Computed properties of HfMoSe3Te (P3m1)

HfMoSe3Te was built from WMoSe3Te (P3m1; itself made from MoSe2 by substitution) by replacing W by Hf.

The geometry is from PBE+D3(BJ) (VASP, 450 eV cutoff) under symmetry constraints.

Computing times, on virtual CPUs of a shared server
Method | k-points | One run
PBE+D3(BJ) (VASP) | 13×13×3 | not given
SCAN (GPAW) | 13×13×3 | 5.2 min on 2 CPUs
HSE06 (VASP) | 7×7×2 | not given
One run is the wall time to compute the 6-atom cell from scratch, at fixed geometry with those k-points, plus any analysis of its bands, orbitals and charges, which differs between methods.

The density of states is a broadened average over interpolated bands, and can be 20% or more from the value at the Fermi level itself.

Trigonal, P3m1 (No. 156), with a = 3.444 Å, c = 13.182 Å
Se 1a (0, 0, 0.8786), 1a (0, 0, 0.6327), 1b (1/3, 2/3, 0.1057)
Mo 1b (1/3, 2/3, 0.7557)
Te 1b (1/3, 2/3, 0.3940)
Hf 1a (0, 0, 0.2332)

Formation energy (eV/atom): PBE+D3(BJ) gives −0.714
Volume per atom (Å³): PBE+D3(BJ) gives 22.57
Density of states at E_F (states/eV per atom): PBE+D3(BJ) gives 0.40

It has no band gap in PBE+D3(BJ), and the states at the Fermi level are mainly Hf d and Te p. Local-orbital optB88-vdW in the program CP2K disagrees on the volume per atom, giving 24.76 Å³.